Computed properties of In6Ga2TeSe7 (Cm)

The starting structure is that of InSe (R3m), with 1/4 of the In replaced by Ga and 1/8 of the Se replaced by Te in one ordered arrangement.

Method
HSE06+D3: hybrid DFT (VASP), gave the structure
r2SCAN+D3(BJ): meta-GGA DFT (our DFT code), relaxed for itself

Computing times, on virtual CPUs of a shared AMD EPYC server
Method | k-points | One run
HSE06+D3 (VASP) | 3×3×3 | not given
r2SCAN+D3(BJ) (our DFT code) | 6×6×6 | 3 min on 6 CPUs
TM (VASP) | 6×6×6 | not given
r2SCAN+D4+SOC (our DFT code) | 6×6×6 | 3.5 min on 12 CPUs
HSE12 (VASP) | 4×4×4 | not given
One run is the wall time to compute the 16-atom cell from scratch, at fixed geometry with those k-points, plus any analysis of its bands, orbitals and charges, which differs between methods. Semilocal runs correct the energies, forces and stresses of HSE06+D3 (VASP) for a coarse k-mesh, and a single run's time leaves them out.

Spin-orbit coupling is left out of the properties listed below, though the crystal holds Te. HSE06+D3 (VASP): In tests on layered crystals, this functional mostly had a layer's own lattice within 1%, but put the layers 2 to 3% too far apart. The HSE06+D3 k-mesh is coarse, which can put its gap about 0.1 eV off.

Structure
data_In6Ga2TeSe7
_symmetry_space_group_name_H-M 'Cm'
_symmetry_Int_Tables_number 8
_cell_length_a 20.777
_cell_length_b 4.001
_cell_length_c 13.867
_cell_angle_alpha 90
_cell_angle_beta 124.35
_cell_angle_gamma 90
loop_
_atom_site_label
_atom_site_fract_x
_atom_site_fract_y
_atom_site_fract_z
Ga1 0.1636 0 0.1288
Ga2 0.0033 0 0.4992
Se1 0.928 0 0.7721
Se2 0.2339 0 0.0336
Se3 0.9328 0 0.2849
Se4 0.2381 0 0.5393
Se5 0.4394 0 0.5212
Se6 0.7325 0 0.7792
Se7 0.4362 0 0.0293
In1 0.0094 0 0.0045
In2 0.1575 0 0.6333
In3 0.6619 0 0.8874
In4 0.5005 0 0.7487
In5 0.6654 0 0.3939
In6 0.5042 0 0.2576
Te1 0.7395 0 0.2756

Properties
Method | Band gap (eV) | Formation energy (eV/atom) | Volume per atom (Å³) | Harmonic-mean electron mass (m_e)
HSE06+D3 | 1.25 | n/a | 29.74 | n/a
r2SCAN+D3(BJ) | 0.84 | −0.626 | 29.17 | 0.127

In HSE06+D3 the gap is direct. LDA in the program VASP disagrees on the band gap, giving 0.29 eV. Local-orbital PBEsol+D3(BJ) in the program GPAW disagrees on the band gap, giving 0.41 eV.

Stability
At 0 K, the machine-learned potential PET-OMat-S+D3(BJ) finds no imaginary vibration in a supercell of 64 atoms.